Relaxed structures: TiCu

Shear strain was applied to TiCu between [001] and [100]. The strain is the decrease of the right angle between them, in hundredths of a radian. Only the atoms relaxed in the strained cells.

TiCu (P4/nmm), relaxed in PBEsol+D3(BJ)-ATM (our DFT code):
{"group": "P4/nmm", "origin": 2, "cell": {"a": 3.039, "c": 5.774}, "sites": [["Cu", "2c", 0.25, 0.25, 0.3903], ["Ti", "2c", 0.25, 0.25, 0.8552]]}

TiCu (P4/nmm), relaxed in r2SCAN+D3(BJ)-ATM (our DFT code):
{"group": "P4/nmm", "origin": 2, "cell": {"a": 3.088, "c": 5.845}, "sites": [["Cu", "2c", 0.25, 0.25, 0.3909], ["Ti", "2c", 0.25, 0.25, 0.8543]]}

TiCu (P4/nmm), relaxed in LDA (CP2K):
{"group": "P4/nmm", "origin": 2, "cell": {"a": 3.055, "c": 5.763}, "sites": [["Cu", "2c", 0.25, 0.25, 0.3896], ["Ti", "2c", 0.25, 0.25, 0.8546]]}

TiCu (P4/nmm), +0.75% shear strain between [001] and [100], relaxed in r2SCAN (our DFT code):
{"group": "P2_1/m", "cell": {"a": 3.101, "b": 3.101, "c": 5.865, "beta": 90.43}, "sites": [["Cu", "2e", 0.2505, 0.75, 0.3909], ["Ti", "2e", 0.2492, 0.75, 0.8542]]}

TiCu (P4/nmm), +0.75% shear strain between [001] and [100], relaxed in PBEsol (VASP):
{"group": "P2_1/m", "cell": {"a": 3.077, "b": 3.077, "c": 5.843, "beta": 90.43}, "sites": [["Cu", "2e", 0.2505, 0.75, 0.3904], ["Ti", "2e", 0.2494, 0.75, 0.8553]]}

TiCu (P4/nmm), +0.75% shear strain between [001] and [100], relaxed in PBEsol+D3(BJ)-ATM (our DFT code):
{"group": "P2_1/m", "cell": {"a": 3.039, "b": 3.039, "c": 5.774, "beta": 90.43}, "sites": [["Cu", "2e", 0.2504, 0.75, 0.3903], ["Ti", "2e", 0.2494, 0.75, 0.8552]]}

TiCu (P4/nmm), +0.75% shear strain between [001] and [100], relaxed in r2SCAN+D3(BJ)-ATM (our DFT code):
{"group": "P2_1/m", "cell": {"a": 3.088, "b": 3.088, "c": 5.845, "beta": 90.43}, "sites": [["Cu", "2e", 0.2505, 0.75, 0.3909], ["Ti", "2e", 0.2492, 0.75, 0.8543]]}

TiCu (P4/nmm), +0.75% shear strain between [001] and [100], relaxed in HSE06 (our DFT code):
{"group": "P2_1/m", "cell": {"a": 3.107, "b": 3.107, "c": 5.903, "beta": 90.43}, "sites": [["Cu", "2e", 0.2505, 0.75, 0.3904], ["Ti", "2e", 0.249, 0.75, 0.8571]]}

TiCu (P4/nmm), +0.75% shear strain between [001] and [100], relaxed in LDA (CP2K):
{"group": "P2_1/m", "cell": {"a": 3.055, "b": 3.055, "c": 5.763, "beta": 90.43}, "sites": [["Cu", "2e", 0.2504, 0.75, 0.3896], ["Ti", "2e", 0.2494, 0.75, 0.8546]]}

TiCu (P4/nmm), +1.5% shear strain between [001] and [100], relaxed in r2SCAN (our DFT code):
{"group": "P2_1/m", "cell": {"a": 3.101, "b": 3.101, "c": 5.865, "beta": 90.86}, "sites": [["Cu", "2e", 0.251, 0.75, 0.3909], ["Ti", "2e", 0.2484, 0.75, 0.8542]]}

TiCu (P4/nmm), +1.5% shear strain between [001] and [100], relaxed in PBEsol (VASP):
{"group": "P2_1/m", "cell": {"a": 3.077, "b": 3.077, "c": 5.844, "beta": 90.86}, "sites": [["Cu", "2e", 0.2509, 0.75, 0.3904], ["Ti", "2e", 0.2487, 0.75, 0.8553]]}

TiCu (P4/nmm), +1.5% shear strain between [001] and [100], relaxed in PBEsol+D3(BJ)-ATM (our DFT code):
{"group": "P2_1/m", "cell": {"a": 3.039, "b": 3.039, "c": 5.774, "beta": 90.86}, "sites": [["Cu", "2e", 0.2507, 0.75, 0.3903], ["Ti", "2e", 0.2488, 0.75, 0.8552]]}

TiCu (P4/nmm), +1.5% shear strain between [001] and [100], relaxed in r2SCAN+D3(BJ)-ATM (our DFT code):
{"group": "P2_1/m", "cell": {"a": 3.088, "b": 3.088, "c": 5.845, "beta": 90.86}, "sites": [["Cu", "2e", 0.251, 0.75, 0.3909], ["Ti", "2e", 0.2484, 0.75, 0.8543]]}

TiCu (P4/nmm), +1.5% shear strain between [001] and [100], relaxed in HSE06 (our DFT code):
{"group": "P2_1/m", "cell": {"a": 3.107, "b": 3.107, "c": 5.903, "beta": 90.86}, "sites": [["Cu", "2e", 0.2511, 0.75, 0.3904], ["Ti", "2e", 0.248, 0.75, 0.857]]}

TiCu (P4/nmm), +1.5% shear strain between [001] and [100], relaxed in LDA (CP2K):
{"group": "P2_1/m", "cell": {"a": 3.055, "b": 3.055, "c": 5.763, "beta": 90.86}, "sites": [["Cu", "2e", 0.2507, 0.75, 0.3896], ["Ti", "2e", 0.2489, 0.75, 0.8546]]}

TiCu (P4/nmm), +2.25% shear strain between [001] and [100], relaxed in r2SCAN (our DFT code):
{"group": "P2_1/m", "cell": {"a": 3.101, "b": 3.101, "c": 5.865, "beta": 91.29}, "sites": [["Cu", "2e", 0.2515, 0.75, 0.3909], ["Ti", "2e", 0.2476, 0.75, 0.8542]]}

TiCu (P4/nmm), +2.25% shear strain between [001] and [100], relaxed in PBEsol (VASP):
{"group": "P2_1/m", "cell": {"a": 3.077, "b": 3.077, "c": 5.844, "beta": 91.29}, "sites": [["Cu", "2e", 0.2514, 0.75, 0.3904], ["Ti", "2e", 0.248, 0.75, 0.8553]]}

TiCu (P4/nmm), +2.25% shear strain between [001] and [100], relaxed in PBEsol+D3(BJ)-ATM (our DFT code):
{"group": "P2_1/m", "cell": {"a": 3.039, "b": 3.039, "c": 5.774, "beta": 91.29}, "sites": [["Cu", "2e", 0.2511, 0.75, 0.3903], ["Ti", "2e", 0.2482, 0.75, 0.8552]]}

TiCu (P4/nmm), +2.25% shear strain between [001] and [100], relaxed in r2SCAN+D3(BJ)-ATM (our DFT code):
{"group": "P2_1/m", "cell": {"a": 3.088, "b": 3.088, "c": 5.845, "beta": 91.29}, "sites": [["Cu", "2e", 0.2515, 0.75, 0.3909], ["Ti", "2e", 0.2477, 0.75, 0.8542]]}

TiCu (P4/nmm), +2.25% shear strain between [001] and [100], relaxed in HSE06 (our DFT code):
{"group": "P2_1/m", "cell": {"a": 3.108, "b": 3.107, "c": 5.903, "beta": 91.29}, "sites": [["Cu", "2e", 0.2517, 0.75, 0.3904], ["Ti", "2e", 0.2469, 0.75, 0.857]]}

TiCu (P4/nmm), +2.25% shear strain between [001] and [100], relaxed in LDA (CP2K):
{"group": "P2_1/m", "cell": {"a": 3.055, "b": 3.055, "c": 5.763, "beta": 91.29}, "sites": [["Cu", "2e", 0.2511, 0.75, 0.3896], ["Ti", "2e", 0.2483, 0.75, 0.8546]]}
